Trigonal Mg3SSe2 from first principles

This crystal was modelled from Zn3SSe2 (P3m1; itself made from ZnSe by substitution) by replacing Zn by Mg.

We optimised the atoms and lattice with plane-wave PBE in VASP, keeping the symmetry. We then ran G0W0@LDA (ABINIT) and r2SCAN (GPAW) on the result. For comparison we relaxed it with the machine-learned potential SevenNet-0.

Computing times, on virtual CPUs of a shared server
Method | k-points | One run
PBE (VASP) | 7×7×3 | not given
r2SCAN (GPAW) | 7×7×3 | 6.4 min on 2 CPUs
HSE06@PBE (GPAW) | 4×4×2 | 93 s on 2 CPUs
G0W0@LDA (ABINIT) | 3×3×1 | not given
SevenNet-0 | n/a | under 1 s on 1 CPU
One run is the wall time to compute the 6-atom cell from scratch, at fixed geometry with those k-points, plus any analysis of its bands, orbitals and charges, which differs between methods.

The G0W0@LDA gap is rough, as its k-mesh is coarse. The formation energy's elemental references include the S8 molecule.

Property | Method and value
Band gap (eV) | PBE gives 2.59, G0W0@LDA gives 3.71, r2SCAN gives 3.26
Formation energy (eV/atom) | PBE gives −1.300, SevenNet-0 gives −1.300
Volume per atom (Å³) | PBE gives 25.56, SevenNet-0 gives 25.67
Mean static permittivity | PBE gives 7.1
Bulk modulus (GPa) | PBE gives 48, SevenNet-0 gives 48
Harmonic-mean electron mass (m_e) | PBE gives 0.215, r2SCAN gives 0.238
Harmonic-mean hole mass (m_e) | PBE gives 0.59, r2SCAN gives 0.66
Mean electronic permittivity | PBE gives 4.45

In PBE the gap is direct; the valence edge is mainly Se p; the conduction edge is mainly Mg s, Se s and S s. Local-orbital PBE in the program CP2K has no result, as it failed a test of convergence.

At 0 K, PBE finds no imaginary vibration at the zone centre.

The crystal is trigonal (P3m1). Its primitive cell in POSCAR format:
Mg3SSe2
1.0
4.1636 0 0
-2.0818 3.6058 0
0 0 10.216
S Mg Se
1 3 2
Direct
0 0 0.2514
0 0 0.0101
0.6667 0.3333 0.6667
0.3333 0.6667 0.3237
0.6667 0.3333 0.9206
0.3333 0.6667 0.5775